Monoclinic Y2Sc2GaN5 from first principles

This crystal was modelled from Y2Sc2InN5 (Cm; itself made from ScN by substitution) by replacing In by Ga.

The geometry is from PBEsol (VASP, 520 eV cutoff) under symmetry constraints. Single-point runs followed with LAK (VASP). Values from the machine-learned potential PET-OMat-S follow a separate relaxation.

Computing times, on virtual CPUs of a shared server
Method | k-points | One run
PBEsol (VASP) | 6×6×5 | 5.6 min on 1 CPU
LAK (VASP) | 6×6×5 | 12 min on 2 CPUs
PET-OMat-S | n/a | under 1 s on 1 CPU
One run is the wall time to compute the 10-atom cell from scratch, at fixed geometry with those k-points, plus any analysis of its bands, orbitals and charges, which differs between methods.

A machine-learned potential finds that this structure, once disturbed, distorts and gains at least 6 meV per atom.

data_Y2Sc2GaN5
_symmetry_space_group_name_H-M 'Cm'
_symmetry_Int_Tables_number 8
_cell_length_a 10.17
_cell_length_b 4.636
_cell_length_c 7.201
_cell_angle_alpha 90
_cell_angle_beta 133.42
_cell_angle_gamma 90
loop_
_atom_site_label
_atom_site_fract_x
_atom_site_fract_y
_atom_site_fract_z
N1 0.8997 0 0.193
N2 0.679 0 0.5596
N3 0.505 0 0.0154
N4 0.2941 0 0.384
N5 0.0879 0 0.8027
Sc1 0.7935 0 0.3934
Sc2 0.4064 0 0.2039
Y1 0.6022 0 0.806
Y2 0.2021 0 0.6044
Ga1 0.0301 0 0.0377

Y has 6 N at 2.30 to 2.44 Å; Sc has 6 N at 2.12 to 2.44 Å; Ga has 5 N at 2.06 to 2.33 Å.

Property | PBEsol | PET-OMat-S | LAK
Band gap (eV) | 0.62 | n/a | 1.34
Formation energy (eV/atom) | −1.516 | −1.414 | n/a
Volume per atom (Å³) | 12.33 | 12.74 | n/a
Harmonic-mean electron mass (m_e) | 0.312 | n/a | 0.373
Harmonic-mean hole mass (m_e) | 0.62 | n/a | 0.54

In PBEsol the gap is indirect; the valence edge is mainly N p; the conduction edge is mainly Y d and Sc d.

At 0 K, PET-OMat-S finds it unstable, with imaginary vibration at the zone centre (down to 173i cm⁻¹).